Trigonal In4Al4As3PSb4 from first principles

In4Al4As3PSb4 was derived from InGaAsSb (R3m; itself made from InGaSb2 by substitution) by replacing Ga by Al, then replacing 25% of the As by P in an ordered pattern.

How was it computed?
The geometry is from PBE (VASP, 450 eV cutoff) under symmetry constraints. Single-point runs followed with r2SCAN (VASP). Values from the machine-learned potential SevenNet-l3i5+D3(BJ) follow a separate relaxation.

Computing times, on virtual CPUs of a shared server
Method | k-points | One run
PBE (VASP) | 3×3×3 | 7.5 min on 1 CPU
r2SCAN (VASP) | 3×3×3 | 9.6 min on 2 CPUs
SevenNet-l3i5+D3(BJ) | n/a | under 1 s on 1 CPU
One run is the wall time to compute the 16-atom cell from scratch, at fixed geometry with those k-points, plus any analysis of its bands, orbitals and charges, which differs between methods.

The formation energy's elemental references include orthorhombic P.

Where are the atoms?
The crystal is trigonal (R3m). Its primitive cell in extended XYZ format, in Å:
16
Lattice="0 5.0533 7.1066 -4.3763 -2.5266 7.1066 4.3763 -2.5266 7.1066" pbc="T T T"
Al 0 0 0.167
Al 0 -2.522 7.207
Al 2.185 1.261 7.207
Al -2.185 1.261 7.207
P 0 0 2.566
As 0 -2.53 9.676
As 2.191 1.265 9.676
As -2.191 1.265 9.676
In 2.228 1.286 17.653
In -2.228 1.286 17.653
In 0 0 10.559
In 0 -2.573 17.653
Sb 0 2.533 6.308
Sb 0 0 13.414
Sb 2.194 -1.267 6.308
Sb -2.194 -1.267 6.308

What does the calculation predict?
Property | PBE | SevenNet-l3i5+D3(BJ) | r2SCAN
Band gap (eV) | 0.00 | n/a | 0.29
Formation energy (eV/atom) | −0.221 | −0.173 | n/a
Volume per atom (Å³) | 29.47 | 28.55 | n/a
Bulk modulus (GPa) | n/a | 56 | n/a

It has no band gap in PBE.

What is known of its stability?
At 0 K, SevenNet-l3i5+D3(BJ) finds no imaginary vibration at the zone centre.